Relaxed structures: Nb3Al2C

In Nb3Al2C, one Nb atom in 12 was replaced by Ag, Cd or In. All runs used one cell of 24 atoms, in which the atoms and the lattice relaxed.

Nb3Al2C (P4132), relaxed in r2SCAN+SOC (our DFT code):
{"group": "P4_132", "cell": {"a": 7.095}, "sites": [["Al", "8c", 0.0706, 0.0706, 0.0706], ["C", "4a", 0.125, 0.625, 0.875], ["Nb", "12d", 0.0447, 0.875, 0.7053]]}

Nb3Al2C (P4132), relaxed in MS0 (VASP):
{"group": "P4_132", "cell": {"a": 7.08}, "sites": [["Al", "8c", 0.0697, 0.0697, 0.0697], ["C", "4a", 0.125, 0.625, 0.875], ["Nb", "12d", 0.0448, 0.875, 0.7052]]}

Ag substituting for Nb in Nb3Al2C (P4132), 1 in 12, relaxed in r2SCAN (our DFT code):
24
Lattice="7.1661 0.0089 -0.0089 0.009 7.0675 0.0179 -0.009 0.0179 7.0675" pbc="T T T"
Nb 6.296 4.989 0.318
Al 0.501 0.499 0.459
Nb 1.504 3.222 0.899
C 4.486 6.178 0.879
Al 5.852 2.291 1.236
Nb 3.282 0.89 1.495
Nb 3.919 4.477 2.095
Al 1.295 5.766 2.277
C 2.76 2.645 2.644
Nb 5.68 6.812 2.66
Al 6.664 4.067 3.049
Ag 0.894 1.395 3.155
Nb 4.477 2.132 3.883
Al 3.11 6.552 4.061
C 6.193 0.893 4.397
Nb 2.106 3.849 4.413
Al 4.886 4.821 4.816
Nb 0.293 6.207 5
Nb 6.847 2.662 5.6
Al 2.289 1.297 5.818
Nb 5.034 0.343 6.228
C 0.894 4.444 6.205
Al 4.067 3.065 6.573
Nb 2.667 5.635 6.759

Ag substituting for Nb in Nb3Al2C (P4132), 1 in 12, relaxed in PBEsol (our DFT code):
24
Lattice="7.1208 0.0038 -0.0038 0.0039 7.0239 0.0218 -0.0039 0.0218 7.0239" pbc="T T T"
Nb 6.254 4.954 0.326
Al 0.492 0.489 0.451
Nb 1.491 3.199 0.899
C 4.453 6.134 0.878
Al 5.807 2.268 1.242
Nb 3.258 0.874 1.489
Nb 3.886 4.442 2.089
Al 1.29 5.725 2.26
C 2.733 2.62 2.639
Nb 5.645 6.767 2.641
Al 6.625 4.031 3.041
Ag 0.889 1.397 3.146
Nb 4.45 2.117 3.863
Al 3.096 6.52 4.036
C 6.166 0.894 4.366
Nb 2.091 3.828 4.394
Al 4.862 4.8 4.799
Nb 0.292 6.173 4.971
Nb 6.808 2.648 5.573
Al 2.274 1.295 5.777
Nb 5.013 0.343 6.188
C 0.889 4.419 6.168
Al 4.037 3.054 6.546
Nb 2.649 5.604 6.722

Ag substituting for Nb in Nb3Al2C (P4132), 1 in 12, relaxed in r2SCAN+SOC (our DFT code):
24
Lattice="7.1643 0.0078 -0.0078 0.0079 7.068 0.0181 -0.0079 0.0181 7.068" pbc="T T T"
Nb 6.293 4.989 0.319
Al 0.502 0.499 0.459
Nb 1.503 3.222 0.899
C 4.484 6.178 0.881
Al 5.85 2.291 1.237
Nb 3.282 0.891 1.496
Nb 3.917 4.477 2.096
Al 1.293 5.766 2.278
C 2.76 2.645 2.645
Nb 5.678 6.812 2.661
Al 6.662 4.066 3.05
Ag 0.894 1.395 3.156
Nb 4.476 2.131 3.883
Al 3.109 6.552 4.062
C 6.192 0.892 4.398
Nb 2.105 3.849 4.414
Al 4.884 4.821 4.817
Nb 0.292 6.206 5
Nb 6.846 2.662 5.602
Al 2.289 1.297 5.819
Nb 5.034 0.343 6.229
C 0.894 4.445 6.205
Al 4.067 3.065 6.574
Nb 2.667 5.634 6.76

Ag substituting for Nb in Nb3Al2C (P4132), 1 in 12, relaxed in MS0 (VASP):
24
Lattice="7.15 0.0086 -0.0086 0.0087 7.0502 0.0209 -0.0087 0.0209 7.0502" pbc="T T T"
Nb 6.28 4.972 0.32
Al 0.496 0.492 0.456
Nb 1.501 3.213 0.896
C 4.475 6.159 0.877
Al 5.836 2.281 1.246
Nb 3.276 0.887 1.494
Nb 3.908 4.471 2.09
Al 1.296 5.751 2.268
C 2.748 2.632 2.644
Nb 5.666 6.797 2.655
Al 6.658 4.045 3.047
Ag 0.892 1.396 3.152
Nb 4.467 2.129 3.876
Al 3.106 6.55 4.048
C 6.186 0.897 4.378
Nb 2.104 3.845 4.405
Al 4.881 4.819 4.811
Nb 0.291 6.191 4.989
Nb 6.829 2.659 5.592
Al 2.275 1.301 5.791
Nb 5.025 0.343 6.217
C 0.892 4.438 6.193
Al 4.052 3.064 6.566
Nb 2.662 5.623 6.739

Ag substituting for Nb in Nb3Al2C (P4132), 1 in 12, relaxed in HSE06 (our DFT code):
24
Lattice="7.1464 0.0138 -0.0138 0.0138 7.0371 0.0176 -0.0138 0.0176 7.0371" pbc="T T T"
Nb 6.271 4.963 0.31
Al 0.492 0.494 0.454
Nb 1.517 3.218 0.888
C 4.477 6.151 0.869
Al 5.834 2.284 1.227
Nb 3.282 0.892 1.482
Nb 3.917 4.462 2.082
Al 1.302 5.74 2.263
C 2.751 2.638 2.631
Nb 5.658 6.781 2.648
Al 6.654 4.057 3.034
Ag 0.89 1.391 3.143
Nb 4.463 2.123 3.861
Al 3.106 6.526 4.04
C 6.175 0.893 4.375
Nb 2.107 3.841 4.398
Al 4.875 4.8 4.79
Nb 0.277 6.174 4.987
Nb 6.819 2.66 5.579
Al 2.272 1.297 5.795
Nb 5.009 0.344 6.2
C 0.89 4.43 6.181
Al 4.051 3.052 6.537
Nb 2.669 5.609 6.718

Cd substituting for Nb in Nb3Al2C (P4132), 1 in 12, relaxed in r2SCAN (our DFT code):
24
Lattice="7.1941 0.0169 -0.0169 0.0169 7.078 0.0064 -0.0169 0.0064 7.078" pbc="T T T"
Nb 6.332 4.996 0.305
Al 0.495 0.492 0.441
Nb 1.518 3.225 0.882
C 4.509 6.175 0.85
Al 5.868 2.303 1.22
Nb 3.303 0.888 1.481
Nb 3.951 4.495 2.09
Al 1.312 5.755 2.262
C 2.81 2.673 2.619
Nb 5.698 6.812 2.641
Al 6.68 4.094 3.042
Cd 0.895 1.424 3.188
Nb 4.492 2.13 3.877
Al 3.133 6.551 4.056
C 6.174 0.872 4.419
Nb 2.13 3.868 4.413
Al 4.908 4.821 4.818
Nb 0.289 6.196 4.995
Nb 6.855 2.666 5.614
Al 2.304 1.296 5.841
Nb 5.033 0.343 6.242
C 0.895 4.435 6.198
Al 4.076 3.071 6.568
Nb 2.669 5.636 6.749

Cd substituting for Nb in Nb3Al2C (P4132), 1 in 12, relaxed in PBEsol (our DFT code):
24
Lattice="7.1508 0.0146 -0.0146 0.0147 7.0353 0.0093 -0.0147 0.0093 7.0353" pbc="T T T"
Nb 6.294 4.962 0.309
Al 0.485 0.481 0.432
C 4.48 6.134 0.846
Nb 1.508 3.204 0.883
Al 5.827 2.284 1.224
Nb 3.28 0.869 1.478
Nb 3.919 4.468 2.081
Al 1.31 5.715 2.243
C 2.79 2.652 2.609
Nb 5.666 6.775 2.617
Al 6.644 4.063 3.033
Cd 0.89 1.416 3.169
Nb 4.466 2.118 3.857
Al 3.119 6.521 4.032
C 6.141 0.871 4.39
Nb 2.115 3.845 4.39
Al 4.885 4.802 4.8
Nb 0.288 6.166 4.967
Nb 6.816 2.652 5.583
Al 2.288 1.294 5.801
Nb 5.012 0.343 6.206
C 0.89 4.408 6.161
Al 4.047 3.062 6.54
Nb 2.652 5.606 6.71

Cd substituting for Nb in Nb3Al2C (P4132), 1 in 12, relaxed in r2SCAN+SOC (our DFT code):
24
Lattice="7.1941 0.0175 -0.0175 0.0175 7.0786 0.0063 -0.0175 0.0063 7.0786" pbc="T T T"
Nb 6.333 4.997 0.305
Al 0.496 0.492 0.441
Nb 1.518 3.226 0.882
C 4.509 6.176 0.85
Al 5.869 2.304 1.219
Nb 3.304 0.889 1.481
Nb 3.952 4.496 2.089
Al 1.311 5.755 2.262
C 2.809 2.673 2.62
Nb 5.697 6.813 2.642
Al 6.681 4.094 3.042
Cd 0.895 1.423 3.187
Nb 4.492 2.131 3.877
Al 3.133 6.551 4.057
C 6.174 0.874 4.419
Nb 2.129 3.867 4.412
Al 4.908 4.821 4.817
Nb 0.289 6.197 4.996
Nb 6.855 2.666 5.614
Al 2.303 1.296 5.84
Nb 5.032 0.343 6.242
C 0.895 4.435 6.199
Al 4.076 3.071 6.567
Nb 2.668 5.637 6.75

Cd substituting for Nb in Nb3Al2C (P4132), 1 in 12, relaxed in MS0 (VASP):
24
Lattice="7.1846 0.0201 -0.0201 0.0201 7.0626 0.0065 -0.0201 0.0065 7.0626" pbc="T T T"
Nb 6.331 4.985 0.302
Al 0.487 0.484 0.435
C 4.505 6.157 0.84
Nb 1.522 3.219 0.877
Al 5.857 2.298 1.224
Nb 3.303 0.885 1.48
Nb 3.95 4.495 2.082
Al 1.319 5.738 2.249
C 2.813 2.667 2.608
Nb 5.688 6.804 2.631
Al 6.678 4.081 3.038
Cd 0.893 1.419 3.178
Nb 4.485 2.13 3.869
Al 3.134 6.548 4.043
C 6.158 0.869 4.406
Nb 2.127 3.864 4.402
Al 4.907 4.82 4.812
Nb 0.284 6.181 4.984
Nb 6.844 2.663 5.603
Al 2.292 1.3 5.82
Nb 5.021 0.343 6.234
C 0.893 4.423 6.182
Al 4.063 3.073 6.559
Nb 2.66 5.626 6.73

In substituting for Nb in Nb3Al2C (P4132), 1 in 12, relaxed in r2SCAN (our DFT code):
24
Lattice="7.1873 0.014 -0.014 0.014 7.0884 0.0129 -0.014 0.0129 7.0884" pbc="T T T"
Nb 6.318 5.003 0.314
Al 0.496 0.485 0.435
Nb 1.504 3.222 0.896
C 4.503 6.182 0.858
Al 5.867 2.309 1.223
Nb 3.299 0.87 1.481
Nb 3.941 4.506 2.101
Al 1.308 5.758 2.263
C 2.825 2.679 2.625
Nb 5.692 6.818 2.634
Al 6.664 4.106 3.046
In 0.895 1.455 3.221
Nb 4.489 2.133 3.884
Al 3.125 6.561 4.073
C 6.152 0.874 4.431
Nb 2.12 3.884 4.42
Al 4.906 4.828 4.833
Nb 0.3 6.219 5
Nb 6.857 2.669 5.635
Al 2.314 1.295 5.857
C 0.895 4.446 6.211
Nb 5.036 0.349 6.257
Al 4.071 3.082 6.579
Nb 2.673 5.651 6.767

In substituting for Nb in Nb3Al2C (P4132), 1 in 12, relaxed in PBEsol (our DFT code):
24
Lattice="7.1479 0.0135 -0.0135 0.0135 7.046 0.0134 -0.0135 0.0134 7.046" pbc="T T T"
Nb 6.285 4.972 0.314
Al 0.485 0.473 0.424
Nb 1.497 3.201 0.893
C 4.478 6.141 0.85
Al 5.827 2.291 1.225
Nb 3.277 0.856 1.476
Nb 3.917 4.48 2.09
Al 1.308 5.715 2.241
C 2.81 2.663 2.609
Nb 5.664 6.781 2.611
Al 6.629 4.079 3.035
In 0.89 1.444 3.199
Nb 4.464 2.122 3.864
Al 3.115 6.53 4.046
C 6.118 0.868 4.405
Nb 2.107 3.86 4.394
Al 4.885 4.809 4.815
Nb 0.297 6.184 4.969
Nb 6.821 2.653 5.601
Al 2.299 1.294 5.82
Nb 5.011 0.349 6.221
C 0.89 4.418 6.173
Al 4.043 3.073 6.551
Nb 2.656 5.619 6.726

In substituting for Nb in Nb3Al2C (P4132), 1 in 12, relaxed in r2SCAN+SOC (our DFT code):
24
Lattice="7.1874 0.0145 -0.0145 0.0145 7.0878 0.0121 -0.0145 0.0121 7.0878" pbc="T T T"
Nb 6.318 5.002 0.313
Al 0.496 0.485 0.435
Nb 1.503 3.221 0.895
C 4.503 6.182 0.857
Al 5.867 2.309 1.223
Nb 3.299 0.872 1.48
Nb 3.941 4.504 2.099
Al 1.308 5.758 2.262
C 2.824 2.68 2.625
Nb 5.693 6.817 2.635
Al 6.664 4.106 3.045
In 0.895 1.455 3.22
Nb 4.489 2.133 3.884
Al 3.125 6.56 4.072
C 6.153 0.874 4.431
Nb 2.121 3.883 4.42
Al 4.906 4.827 4.832
Nb 0.301 6.218 4.999
Nb 6.856 2.67 5.634
Al 2.313 1.294 5.856
C 0.895 4.446 6.211
Nb 5.036 0.348 6.255
Al 4.071 3.081 6.578
Nb 2.674 5.65 6.765

In substituting for Nb in Nb3Al2C (P4132), 1 in 12, relaxed in MS0 (VASP):
24
Lattice="7.1759 0.0164 -0.0164 0.0164 7.0729 0.0133 -0.0164 0.0133 7.0729" pbc="T T T"
Nb 6.314 4.99 0.314
Al 0.488 0.474 0.427
C 4.497 6.165 0.85
Nb 1.507 3.215 0.893
Al 5.852 2.304 1.228
Nb 3.295 0.866 1.482
Nb 3.939 4.506 2.095
Al 1.314 5.739 2.248
C 2.828 2.676 2.611
Nb 5.683 6.811 2.624
Al 6.658 4.094 3.045
In 0.893 1.444 3.204
Nb 4.481 2.132 3.877
Al 3.126 6.557 4.062
C 6.133 0.867 4.42
Nb 2.118 3.878 4.41
Al 4.904 4.828 4.831
Nb 0.295 6.206 4.989
Nb 6.844 2.666 5.623
Al 2.304 1.301 5.839
Nb 5.023 0.35 6.25
C 0.893 4.435 6.196
Al 4.057 3.087 6.573
Nb 2.664 5.642 6.748

In substituting for Nb in Nb3Al2C (P4132), 1 in 12, relaxed in HSE06 (our DFT code):
24
Lattice="7.1621 0.0164 -0.0164 0.0164 7.0579 0.0162 -0.0164 0.0162 7.0579" pbc="T T T"
Nb 6.282 4.981 0.309
Al 0.501 0.484 0.428
Nb 1.498 3.21 0.89
C 4.489 6.164 0.862
Al 5.847 2.299 1.217
Nb 3.293 0.873 1.468
Nb 3.923 4.486 2.096
Al 1.298 5.73 2.256
C 2.815 2.67 2.615
Nb 5.668 6.786 2.629
Al 6.635 4.089 3.036
In 0.891 1.45 3.206
Nb 4.472 2.125 3.865
Al 3.114 6.535 4.055
C 6.129 0.875 4.41
Nb 2.116 3.87 4.405
Al 4.89 4.812 4.815
Nb 0.301 6.192 4.983
Nb 6.828 2.665 5.61
Al 2.309 1.296 5.829
Nb 5.021 0.356 6.225
C 0.891 4.437 6.193
Al 4.055 3.075 6.552
Nb 2.679 5.627 6.737
